Cubic Zn2CdPb from first principles

This crystal was derived from Li2CdPb (F-43m) by replacing Li by Zn.

How was it computed?
r2SCAN: meta-GGA DFT (VASP), gave the structure
PBEsol: plane-wave DFT (Quantum ESPRESSO), relaxed for itself
PET-OMat-S: machine-learned potential, relaxed for itself
LAK: meta-GGA DFT (VASP), relaxed for itself

Computing times, on virtual CPUs of a shared server
Method | k-points | One run
r2SCAN (VASP) | 9×9×9 | not given
r2SCAN (GPAW) | 9×9×9 | 5.1 min on 2 CPUs
PBEsol (Quantum ESPRESSO) | 9×9×9 | not given
LAK (VASP) | 9×9×9 | not given
PET-OMat-S | n/a | under 1 s on 1 CPU
One run is the wall time to compute the 4-atom cell from scratch, at fixed geometry with those k-points, plus any analysis of its bands, orbitals and charges, which differs between methods.

A machine-learned potential finds that this structure, once disturbed, distorts and gains at least 116 meV per atom. The density of states is a broadened average over interpolated bands, and can be 20% or more from the value at the Fermi level itself. The Fermi velocity is from interpolated bands, which at times puts it 10 to 20% too low.

Where are the atoms?
The crystal is cubic (F-43m). Its primitive cell in POSCAR format:
Zn2CdPb
1.0
0 3.5127 3.5127
3.5127 0 3.5127
3.5127 3.5127 0
Zn Cd Pb
2 1 1
Direct
0.25 0.25 0.25
0.5 0.5 0.5
0.75 0.75 0.75
0 0 0

What does the calculation predict?
Property | r2SCAN | PBEsol | PET-OMat-S | LAK
Formation energy (eV/atom) | 0.290 | 0.258 | 0.196 | 0.303
Volume per atom (Å³) | 21.67 | 20.86 | 22.41 | 24.17
Density of states at E_F (states/eV per atom) | 0.35 | 0.35 | n/a | 0.42
Mean Fermi velocity (10⁵ m/s) | 10.2 | 10.2 | n/a | 9.5

It has no band gap in r2SCAN. With 12×12×12 k-points in place of 9×9×9, r2SCAN gives a density of states at E_F of 0.39 states/eV per atom.

What is known of its stability?
At 0 K, PET-OMat-S finds a vibration that is very soft or unstable. In r2SCAN it is unstable against its elements.